Zr2PtCo3Si2Ge2 (Pmm2)

Zr2PtCo3Si2Ge2 was built from Zr2PtNi3Si4 (P-4m2) by replacing Ni by Co, then making a 1 + 1 superlattice of Si and Ge (100) planes.

How was it computed?
The geometry is from r2SCAN (our DFT code, 500 eV cutoff) under symmetry constraints. Values from the hybrid HSE06 (our DFT code), PBEsol (our DFT code) and the machine-learned potential MACE-MPA-0 follow a separate relaxation.

Computing times, on virtual CPUs of a shared AMD EPYC server
Method | k-points | One run
r2SCAN (our DFT code) | 8×8×3 | 88 s on 1 CPU
r2SCAN (VASP) | 8×8×3 | not given
PBEsol (our DFT code) | 8×8×3 | 51 s on 1 CPU
SCAN (VASP) | 8×8×3 | not given
MS0 (VASP) | 8×8×3 | not given
HISS (our DFT code) | 8×8×3 | 2.1 min on 4 CPUs
HSE06 (our DFT code) | 8×8×3 | 1.8 min on 6 CPUs
MACE-MPA-0 | n/a | under 1 s on 1 CPU
One run is the wall time to compute the 10-atom cell from scratch, at fixed geometry with those k-points, plus any analysis of its bands, orbitals and charges, which differs between methods.

The properties listed below are for a state with no moment on Co. HSE06 tends to make a metal's bands too wide and its moments too large, so a GGA is often nearer to measurement. The density of states is a broadened average over interpolated bands, and can be 20% or more from the value at the Fermi level itself.

Where are the atoms?
The crystal is orthorhombic, Pmm2 (No. 25), with a = 3.884 Å, b = 3.895 Å, c = 9.551 Å. Its sites are Ge 1d (1/2, 1/2, 0.498), 1c (1/2, 0, 0.851); Si 1a (0, 0, 0.497), 1b (0, 1/2, 0.149); Co 1a (0, 0, 0.008), 1b (0, 1/2, 0.375), 1c (1/2, 0, 0.618); Zr 1b (0, 1/2, 0.734), 1c (1/2, 0, 0.262); Pt 1d (1/2, 1/2, 0.008).

What does the calculation predict?
Method | Formation energy (eV/atom) | Volume per atom (Å³) | Bulk modulus (GPa) | Density of states within 0.4 eV of E_F (states/eV per atom)
r2SCAN | −0.637 | 14.45 | n/a | 0.47
HSE06 | −0.602 | 14.27 | n/a | 0.31
PBEsol | −0.748 | 14.27 | n/a | 0.53
MACE-MPA-0 | −0.658 | 14.82 | 178 | n/a

It has no band gap in r2SCAN, and the states at the Fermi level are mainly Co d and Zr d. It has none in HISS or HSE06 either.

What is known of its stability?
At 0 K, MACE-MPA-0 finds no imaginary vibration in a supercell of 40 atoms.